Relaxed structures: ScAl2Si2

Films of ScAl2Si2 were cut with (0001), (11-20) or (10-11) faces. Each has the bulk's composition, and bare surfaces. Indices refer to the conventional cell of the ordered crystal (P-3m1). The in-plane lattice was held at the bulk's, and all atoms relaxed.

The (0001) surface of ScAl2Si2 (P-3m1), 12.3 Å film, relaxed in r2SCAN:
10
Lattice="4.1188 0 0 -2.0594 3.567 0 0 0 23.473" pbc="T T F"
Al 0 2.378 6.488
Si 2.059 1.189 6.841
Sc 0 0 8.604
Si 0 2.378 10.126
Al 2.059 1.189 10.802
Al 0 2.378 12.671
Si 2.059 1.189 13.347
Sc 0 0 14.869
Si 0 2.378 16.632
Al 2.059 1.189 16.985

The (0001) surface of ScAl2Si2 (P-3m1), 12.3 Å film, relaxed in PBEsol:
10
Lattice="4.1177 0 0 -2.0588 3.566 0 0 0 23.473" pbc="T T F"
Al 0 2.377 6.58
Si 2.059 1.189 6.969
Sc 0 0 8.653
Si 0 2.377 10.122
Al 2.059 1.189 10.802
Al 0 2.377 12.671
Si 2.059 1.189 13.351
Sc 0 0 14.82
Si 0 2.377 16.504
Al 2.059 1.189 16.893

The (11-20) surface of ScAl2Si2 (P-3m1), 10.3 Å film, relaxed in r2SCAN:
25
Lattice="6.2786 0 0 0 7.134 0 0 0 21.2426" pbc="T T F"
Si 1.557 1.331 6.328
Si 4.722 5.803 6.328
Al 4.043 1.06 6.603
Al 2.236 6.074 6.603
Sc 0 3.567 6.774
Sc 0 0 8.495
Al 2.194 2.329 8.51
Al 4.084 4.805 8.51
Si 4.729 2.378 8.594
Si 1.55 4.756 8.594
Si 1.52 1.177 10.621
Al 4.048 1.181 10.621
Sc 0 3.567 10.621
Al 2.231 5.953 10.621
Si 4.759 5.957 10.621
Si 4.729 2.378 12.648
Si 1.55 4.756 12.648
Sc 0 0 12.748
Al 2.194 2.329 12.732
Al 4.084 4.805 12.732
Sc 0 3.567 14.469
Al 4.043 1.06 14.639
Al 2.236 6.074 14.639
Si 1.557 1.331 14.915
Si 4.722 5.803 14.915

The (11-20) surface of ScAl2Si2 (P-3m1), 10.3 Å film, relaxed in PBEsol:
25
Lattice="6.1665 0 0 0 7.132 0 0 0 21.2426" pbc="T T F"
Si 1.488 1.326 6.328
Si 4.678 5.806 6.328
Al 3.998 1.068 6.595
Al 2.169 6.064 6.595
Sc 0 3.566 6.764
Sc 0 0 8.515
Al 2.132 2.328 8.513
Al 4.035 4.804 8.513
Si 4.671 2.377 8.6
Si 1.496 4.755 8.6
Si 1.454 1.18 10.621
Al 3.99 1.173 10.621
Sc 0 3.566 10.621
Al 2.176 5.959 10.621
Si 4.712 5.952 10.621
Si 4.671 2.377 12.643
Si 1.496 4.755 12.643
Sc 0 0 12.728
Al 2.132 2.328 12.73
Al 4.035 4.804 12.73
Sc 0 3.566 14.479
Al 3.998 1.068 14.647
Al 2.169 6.064 14.647
Si 1.488 1.326 14.915
Si 4.678 5.806 14.915

The (10-11) surface of ScAl2Si2 (P-3m1), 9.3 Å film, relaxed in r2SCAN:
15
Lattice="4.1188 0 0 -2.0594 7.2209 0 0 0 21.1418" pbc="T T F"
Al 0 6.077 6.8
Si 0 0.07 7.105
Si 0 3.759 7.504
Sc 2.059 1.941 7.699
Al 2.059 4.926 8.377
Al 0 0.533 9.565
Si 2.059 1.687 10.371
Sc 0 3.622 10.571
Si 2.059 5.558 10.771
Al 0 6.711 11.576
Al 2.059 2.319 12.765
Sc 2.059 5.303 13.443
Si 0 3.486 13.638
Si 0 7.175 14.037
Al 0 1.168 14.342

The (10-11) surface of ScAl2Si2 (P-3m1), 9.3 Å film, relaxed in PBEsol:
15
Lattice="4.1177 0 0 -2.0588 7.1234 0 0 0 21.1418" pbc="T T F"
Al 0 5.97 6.857
Si 0 0.069 7.106
Si 0 3.644 7.538
Sc 2.059 1.87 7.704
Al 2.059 4.815 8.401
Al 0 0.531 9.565
Si 2.059 1.683 10.36
Sc 0 3.573 10.571
Si 2.059 5.463 10.782
Al 0 6.616 11.576
Al 2.059 2.332 12.741
Sc 2.059 5.277 13.438
Si 0 3.502 13.604
Si 0 7.077 14.036
Al 0 1.176 14.285
